Relaxed structures: VPtSe4

In VPtSe4, every Se atom was replaced by S or Te. Each began in the structure of VPtSe4, and the atoms and the lattice relaxed within its symmetry.

VPtS4 (C2/m), held on the lattice of VPtSe4, spin-polarized, relaxed in PBE+D3(BJ) (GPAW):
{"group": "C2/m", "cell": {"a": 12.381, "b": 3.555, "c": 6.299, "beta": 120.25}, "sites": [["Pt", "2d", 0, 0.5, 0.5], ["S", "4i", 0.1167, 0, 0.7838], ["S", "4i", 0.1181, 0.5, 0.2861], ["V", "2a", 0, 0, 0]]}
